Relaxed structures: MgTlBiCl6

Biaxial strain was applied to MgTlBiCl6 in the (11-20) plane. Positive strain is tensile. The atoms and the rest of the lattice relaxed, so that the only stress is the imposed one.

MgTlBiCl6 (P312), relaxed in r2SCAN:
{"group": "P312", "cell": {"a": 6.83, "c": 6.941}, "sites": [["Bi", "1f", "2/3", "1/3", 0.5], ["Cl", "6l", 0.0226, 0.3813, 0.7136], ["Mg", "1d", "1/3", "2/3", 0.5], ["Tl", "1a", 0, 0, 0]]}

MgTlBiCl6 (P312), relaxed in r2SCAN+rVV10+SOC:
{"group": "P312", "cell": {"a": 6.822, "c": 6.665}, "sites": [["Bi", "1f", "2/3", "1/3", 0.5], ["Cl", "6l", 0.0234, 0.385, 0.7233], ["Mg", "1d", "1/3", "2/3", 0.5], ["Tl", "1a", 0, 0, 0]]}

MgTlBiCl6 (P312), -2.4% biaxial strain in the (11-20) plane, relaxed in r2SCAN:
{"group": "C2", "cell": {"a": 7.004, "b": 11.546, "c": 6.777, "beta": 91.2}, "sites": [["Bi", "2b", 0, 0.3298, 0.5], ["Cl", "4c", 0.1303, 0.5101, 0.7186], ["Cl", "4c", 0.177, 0.8113, 0.7161], ["Cl", "4c", 0.2152, 0.1791, 0.7219], ["Mg", "2b", 0, 0.669, 0.5], ["Tl", "2a", 0, 0.0001, 0]]}

MgTlBiCl6 (P312), -2.4% biaxial strain in the (11-20) plane, relaxed in PBEsol:
{"group": "C2", "cell": {"a": 6.955, "b": 11.469, "c": 6.681, "beta": 91.11}, "sites": [["Bi", "2b", 0, 0.3299, 0.5], ["Cl", "4c", 0.1307, 0.5103, 0.7217], ["Cl", "4c", 0.1764, 0.8116, 0.7189], ["Cl", "4c", 0.2142, 0.1787, 0.7242], ["Mg", "2b", 0, 0.6689, 0.5], ["Tl", "2a", 0, 0.0002, 0]]}

MgTlBiCl6 (P312), -2.4% biaxial strain in the (11-20) plane, relaxed in r2SCAN+rVV10+SOC:
{"group": "C2", "cell": {"a": 7.014, "b": 11.532, "c": 6.507, "beta": 91.43}, "sites": [["Bi", "2b", 0, 0.3295, 0.5], ["Cl", "4c", 0.1271, 0.51, 0.7287], ["Cl", "4c", 0.1788, 0.8101, 0.7252], ["Cl", "4c", 0.2191, 0.1802, 0.7315], ["Mg", "2b", 0, 0.6692, 0.5], ["Tl", "2a", 0, 0.0007, 0]]}

MgTlBiCl6 (P312), -2.4% biaxial strain in the (11-20) plane, relaxed in HSE06:
{"group": "C2", "cell": {"a": 7.004, "b": 11.578, "c": 6.941, "beta": 90.91}, "sites": [["Bi", "2b", 0, 0.3304, 0.5], ["Cl", "4c", 0.1297, 0.5098, 0.7124], ["Cl", "4c", 0.1763, 0.8112, 0.7101], ["Cl", "4c", 0.2126, 0.1794, 0.7153], ["Mg", "2b", 0, 0.6689, 0.5], ["Tl", "2a", 0, 0.9998, 0]]}

MgTlBiCl6 (P312), -1.2% biaxial strain in the (11-20) plane, relaxed in r2SCAN:
{"group": "C2", "cell": {"a": 6.916, "b": 11.688, "c": 6.86, "beta": 90.59}, "sites": [["Bi", "2b", 0, 0.3317, 0.5], ["Cl", "4c", 0.1303, 0.5108, 0.716], ["Cl", "4c", 0.1725, 0.8103, 0.7148], ["Cl", "4c", 0.2085, 0.1792, 0.7176], ["Mg", "2b", 0, 0.6678, 0.5], ["Tl", "2a", 0, 0, 0]]}

MgTlBiCl6 (P312), -1.2% biaxial strain in the (11-20) plane, relaxed in PBEsol:
{"group": "C2", "cell": {"a": 6.869, "b": 11.61, "c": 6.763, "beta": 90.53}, "sites": [["Bi", "2b", 0, 0.3317, 0.5], ["Cl", "4c", 0.1308, 0.5109, 0.7188], ["Cl", "4c", 0.172, 0.8105, 0.7176], ["Cl", "4c", 0.2079, 0.1789, 0.7202], ["Mg", "2b", 0, 0.6678, 0.5], ["Tl", "2a", 0, 0, 0]]}

MgTlBiCl6 (P312), -1.2% biaxial strain in the (11-20) plane, relaxed in r2SCAN+rVV10+SOC:
{"group": "C2", "cell": {"a": 6.919, "b": 11.674, "c": 6.587, "beta": 90.73}, "sites": [["Bi", "2b", 0, 0.3314, 0.5], ["Cl", "4c", 0.1271, 0.5109, 0.7258], ["Cl", "4c", 0.1742, 0.8087, 0.7244], ["Cl", "4c", 0.2118, 0.1806, 0.7275], ["Mg", "2b", 0, 0.6679, 0.5], ["Tl", "2a", 0, 0.0003, 0]]}

MgTlBiCl6 (P312), -1.2% biaxial strain in the (11-20) plane, relaxed in HSE06:
{"group": "C2", "cell": {"a": 6.924, "b": 11.72, "c": 7.027, "beta": 90.45}, "sites": [["Bi", "2b", 0, 0.332, 0.5], ["Cl", "4c", 0.1296, 0.5104, 0.7099], ["Cl", "4c", 0.1726, 0.8102, 0.7087], ["Cl", "4c", 0.2069, 0.1796, 0.7113], ["Mg", "2b", 0, 0.6678, 0.5], ["Tl", "2a", 0, 0.9999, 0]]}

MgTlBiCl6 (P312), +1.2% biaxial strain in the (11-20) plane, relaxed in r2SCAN:
{"group": "C2", "cell": {"a": 6.746, "b": 11.972, "c": 7.027, "beta": 90.59}, "sites": [["Bi", "2b", 0, 0.6652, 0.5], ["Cl", "4c", 0.1295, 0.4883, 0.2889], ["Cl", "4c", 0.1635, 0.1914, 0.2879], ["Cl", "4c", 0.1955, 0.8205, 0.2905], ["Mg", "2b", 0, 0.3345, 0.5], ["Tl", "2a", 0, 0.9999, 0]]}

MgTlBiCl6 (P312), +1.2% biaxial strain in the (11-20) plane, relaxed in PBEsol:
{"group": "C2", "cell": {"a": 6.701, "b": 11.892, "c": 6.928, "beta": 90.52}, "sites": [["Bi", "2b", 0, 0.6652, 0.5], ["Cl", "4c", 0.1304, 0.4883, 0.2864], ["Cl", "4c", 0.1633, 0.1911, 0.2853], ["Cl", "4c", 0.1957, 0.8208, 0.2877], ["Mg", "2b", 0, 0.3344, 0.5], ["Tl", "2a", 0, 0.9999, 0]]}

MgTlBiCl6 (P312), +1.2% biaxial strain in the (11-20) plane, relaxed in r2SCAN+rVV10+SOC:
{"group": "C2", "cell": {"a": 6.726, "b": 11.957, "c": 6.747, "beta": 90.73}, "sites": [["Bi", "2b", 0, 0.665, 0.5], ["Cl", "4c", 0.1261, 0.4877, 0.2792], ["Cl", "4c", 0.1636, 0.1933, 0.2781], ["Cl", "4c", 0.1965, 0.8192, 0.281], ["Mg", "2b", 0, 0.3346, 0.5], ["Tl", "2a", 0, 0.0001, 0]]}

MgTlBiCl6 (P312), +1.2% biaxial strain in the (11-20) plane, relaxed in HSE06:
{"group": "C2", "cell": {"a": 6.773, "b": 12.005, "c": 7.198, "beta": 90.43}, "sites": [["Bi", "2b", 0, 0.6654, 0.5], ["Cl", "4c", 0.1289, 0.4888, 0.2949], ["Cl", "4c", 0.1656, 0.1916, 0.2938], ["Cl", "4c", 0.1964, 0.8197, 0.2962], ["Mg", "2b", 0, 0.3344, 0.5], ["Tl", "2a", 0, 0.9997, 0]]}

MgTlBiCl6 (P312), +2.4% biaxial strain in the (11-20) plane, relaxed in r2SCAN:
{"group": "C2", "cell": {"a": 6.666, "b": 12.114, "c": 7.111, "beta": 91.14}, "sites": [["Bi", "2b", 0, 0.6639, 0.5], ["Cl", "4c", 0.1288, 0.488, 0.2912], ["Cl", "4c", 0.1591, 0.1921, 0.2893], ["Cl", "4c", 0.1896, 0.8203, 0.2943], ["Mg", "2b", 0, 0.3355, 0.5], ["Tl", "2a", 0, 0.9997, 0]]}

MgTlBiCl6 (P312), +2.4% biaxial strain in the (11-20) plane, relaxed in PBEsol:
{"group": "C2", "cell": {"a": 6.621, "b": 12.033, "c": 7.01, "beta": 91.02}, "sites": [["Bi", "2b", 0, 0.6639, 0.5], ["Cl", "4c", 0.1298, 0.4881, 0.2889], ["Cl", "4c", 0.159, 0.1918, 0.2867], ["Cl", "4c", 0.1899, 0.8206, 0.2914], ["Mg", "2b", 0, 0.3354, 0.5], ["Tl", "2a", 0, 0.9997, 0]]}

MgTlBiCl6 (P312), +2.4% biaxial strain in the (11-20) plane, relaxed in r2SCAN+rVV10+SOC:
{"group": "C2", "cell": {"a": 6.632, "b": 12.099, "c": 6.828, "beta": 91.48}, "sites": [["Bi", "2b", 0, 0.6635, 0.5], ["Cl", "4c", 0.1252, 0.4872, 0.2814], ["Cl", "4c", 0.158, 0.194, 0.2796], ["Cl", "4c", 0.1889, 0.8191, 0.2851], ["Mg", "2b", 0, 0.3358, 0.5], ["Tl", "2a", 0, 0.0001, 0]]}

MgTlBiCl6 (P312), +2.4% biaxial strain in the (11-20) plane, relaxed in HSE06:
{"group": "C2", "cell": {"a": 6.704, "b": 12.147, "c": 7.283, "beta": 90.77}, "sites": [["Bi", "2b", 0, 0.6644, 0.5], ["Cl", "4c", 0.1284, 0.4886, 0.2971], ["Cl", "4c", 0.1627, 0.1925, 0.2952], ["Cl", "4c", 0.192, 0.8192, 0.2996], ["Mg", "2b", 0, 0.3354, 0.5], ["Tl", "2a", 0, 0.9995, 0]]}

MgTlBiCl6 (P312), +2.4% biaxial strain in the (11-20) plane, other dimensions held, relaxed in r2SCAN:
{"group": "C2", "cell": {"a": 6.83, "b": 12.114, "c": 7.11, "beta": 90.0}, "sites": [["Bi", "2b", 0, 0.3344, 0.5], ["Cl", "4c", 0.1299, 0.5113, 0.7072], ["Cl", "4c", 0.167, 0.8083, 0.7083], ["Cl", "4c", 0.1979, 0.1803, 0.7059], ["Mg", "2b", 0, 0.6657, 0.5], ["Tl", "2a", 0, 0.0002, 0]]}

MgTlBiCl6 (P312), +2.4% biaxial strain in the (11-20) plane, other dimensions held, relaxed in PBEsol:
{"group": "C2", "cell": {"a": 6.784, "b": 12.033, "c": 7.01, "beta": 90.0}, "sites": [["Bi", "2b", 0, 0.3344, 0.5], ["Cl", "4c", 0.1305, 0.5112, 0.7096], ["Cl", "4c", 0.1665, 0.8087, 0.7107], ["Cl", "4c", 0.1977, 0.1799, 0.7085], ["Mg", "2b", 0, 0.6658, 0.5], ["Tl", "2a", 0, 0.0001, 0]]}

MgTlBiCl6 (P312), +2.4% biaxial strain in the (11-20) plane, other dimensions held, relaxed in r2SCAN+rVV10+SOC:
{"group": "C2", "cell": {"a": 6.822, "b": 12.099, "c": 6.827, "beta": 90.0}, "sites": [["Bi", "2b", 0, 0.3344, 0.5], ["Cl", "4c", 0.127, 0.5119, 0.7167], ["Cl", "4c", 0.1673, 0.8071, 0.7173], ["Cl", "4c", 0.1991, 0.181, 0.7149], ["Mg", "2b", 0, 0.6658, 0.5], ["Tl", "2a", 0, 0.9999, 0]]}

MgTlBiCl6 (P312), +2.4% biaxial strain in the (11-20) plane, other dimensions held, relaxed in HSE06:
{"group": "C2", "cell": {"a": 6.849, "b": 12.147, "c": 7.283, "beta": 90.0}, "sites": [["Bi", "2b", 0, 0.3343, 0.5], ["Cl", "4c", 0.1285, 0.5108, 0.7016], ["Cl", "4c", 0.1688, 0.8076, 0.7027], ["Cl", "4c", 0.1983, 0.1815, 0.7004], ["Mg", "2b", 0, 0.6657, 0.5], ["Tl", "2a", 0, 0.0004, 0]]}
